Crystal record: RbCa4P2As (P4/mmm)

RbCa4P2As was derived from RbMg4P2As (P4/mmm) by replacing Mg by Ca.

Method
Structure relaxed by HSE06 in our DFT code. Relaxed separately: r2SCAN (our DFT code), r2SCAN+SOC (our DFT code) and the machine-learned potential PET-OMat-S.

Computing times, on virtual CPUs of a shared AMD EPYC server
Method | k-points | One run
HSE06 (our DFT code) | 6×6×3 | 57 s on 4 CPUs
r2SCAN (our DFT code) | 6×6×3 | 34 s on 1 CPU
r2SCAN+SOC (our DFT code) | 6×6×3 | 35 s on 2 CPUs
MS1 (VASP) | 6×6×3 | not given
PET-OMat-S | n/a | under 1 s on 1 CPU
One run is the wall time to compute the 8-atom cell from scratch, at fixed geometry with those k-points, plus any analysis of its bands, orbitals and charges, which differs between methods.

A machine-learned potential finds that this structure, once disturbed, distorts and gains at least 28 meV per atom. The formation energy's elemental references include orthorhombic P.

Structure
The crystal is tetragonal (P4/mmm). Its primitive cell in fractional coordinates:
a, b, c = 5.008, 5.008, 11.078 Å; α, β, γ = 90°, 90°, 90°
Ca 0 0.5 0.3359
Ca 0 0.5 0.6641
Ca 0.5 0 0.3359
Ca 0.5 0 0.6641
P 0.5 0.5 0.2255
P 0.5 0.5 0.7745
As 0 0 0.5
Rb 0 0 0

Properties
Property | HSE06 | r2SCAN | r2SCAN+SOC | PET-OMat-S
Band gap (eV) | 1.20 | 0.94 | 0.94 | n/a
Formation energy (eV/atom) | −0.962 | −1.059 | −1.059 | −0.878
Volume per atom (Å³) | 34.73 | 34.34 | 34.34 | 34.25
Harmonic-mean electron mass (m_e) | n/a | 0.529 | 0.530 | n/a
Harmonic-mean hole mass (m_e) | n/a | 0.60 | 0.60 | n/a
Highest TO phonon at Γ (cm⁻¹) | n/a | n/a | n/a | 272

In HSE06 the gap is indirect. Local-orbital LDA in the program CP2K disagrees on the band gap, giving 0.37 eV. All-electron LDA in the program FLEUR disagrees on the band gap, giving 0.45 eV.

Stability
At 0 K, PBEsol in our DFT code finds it unstable against strain.